LiLa3MnO7 (P21/m)

The starting structure is Materials Project mp-1222623.

VASP relaxed the atoms and the lattice in PBE+U, with PBE PAW potentials (Li_sv, O, Mn_pv, La), a 520 eV cutoff, Gaussian smearing of 0.05 eV, U = 3.9 eV on Mn d and 4×4×2 k-points along the computed cell's own vectors. r2SCAN was run once at that geometry, with no U, from the same starting spins. The spins are collinear and spin–orbit coupling is left out, so no moment has an orbital part. An atom's moment is the part within a sphere round it, so the atoms' moments needn't add up to the cell's. In a test, such moments on V to Ni lay typically 0.2 to 0.4 μB from measured ordered moments. In a test, a search of spin orders like the one below ended with antiparallel spins for three in four known antiferromagnets, and with parallel ones for seven in eight ferromagnets.

Computing times, on virtual CPUs of a shared server
Method | k-points | Work | Runs | Total CPU time
PBE+U (VASP) | 4×4×2 | 1 cell of 24 atoms, relaxed | 5 | 2.7 h
r2SCAN (VASP) | 4×4×2 | 1 cell of 24 atoms, fixed geometry | 1 | 94 min
A total includes any relaxation, mostly from another method's geometry, and further runs for band edges, spin states, other properties or references, whose cells and meshes can differ.

The PBE+U formation energy is against the pure elements, each relaxed by the same method but with no U on Mn. It includes the fitted corrections of Wang et al. (2021) that the Materials Project uses: −0.687 eV for each O and −1.668 eV for each Mn. In a test on known compounds, such values lay typically 0.05 eV per atom from measured enthalpies, and over 0.18 in one case of ten. It doesn't show whether the crystal is stable against other compounds.

The crystal is monoclinic (P21/m). Its 24-atom cell in fractional coordinates:
a, b, c = 5.557, 5.434, 10.505 Å; α, β, γ = 90°, 105.3°, 90°
Li 0.3488 0.75 0.1864
Li 0.6512 0.25 0.8136
O 0.0735 0.4947 0.1733
O 0.0735 0.0053 0.1733
O 0.9265 0.5053 0.8267
O 0.9265 0.9947 0.8267
O 0.3844 0.9959 0.7836
O 0.3844 0.5041 0.7836
O 0.6156 0.0041 0.2164
O 0.6156 0.4959 0.2164
O 0.6898 0.25 0.0102
O 0.3102 0.75 0.9898
O 0.3939 0.75 0.4182
O 0.9949 0.25 0.3978
O 0.6061 0.25 0.5818
O 0.0051 0.75 0.6022
Mn 0.8388 0.25 0.192
Mn 0.1612 0.75 0.808
La 0.7524 0.75 0.9998
La 0.2476 0.25 0.0002
La 0.5791 0.75 0.6415
La 0.0512 0.25 0.6413
La 0.4209 0.25 0.3585
La 0.9488 0.75 0.3587

Spin moments in μB, in the same order of atoms:
PBE+U: 0.00 0.00 −0.01 −0.01 0.01 0.01 0.00 0.00 0.00 0.00 −0.03 0.03 0.00 −0.02 0.00 0.02 2.99 −2.99 0.00 0.00 −0.01 −0.01 0.01 0.01
r2SCAN: 0.00 0.00 0.02 0.02 −0.02 −0.02 −0.03 −0.03 0.03 0.03 0.00 0.00 0.00 −0.01 0.00 0.01 2.78 −2.78 0.00 0.00 −0.01 −0.01 0.01 0.01

Property | Method and value
Net spin moment of the 24-atom cell | PBE+U gives 0.00 μB, r2SCAN gives 0.00 μB
Formation energy | PBE+U gives −3.221 eV/atom
Volume | PBE+U gives 12.75 Å³ per atom

In PBE+U the state given has antiparallel spins that cancel, and a gap at the computed k-points. Its spins started with sizes of 5 μB on Mn. The crystal was first relaxed from a start with parallel spins, and one other pattern of signs was then tried at that geometry. That lay 1 meV per atom of Mn below the first state, so it was relaxed in its turn and is the one given. The first had parallel spins, with a net moment of 6.00 μB for this cell. So small a difference leaves the true order open. The relaxation kept the symmetry of the atoms and their starting spins. Any distortions of under 0.02 Å were then averaged out.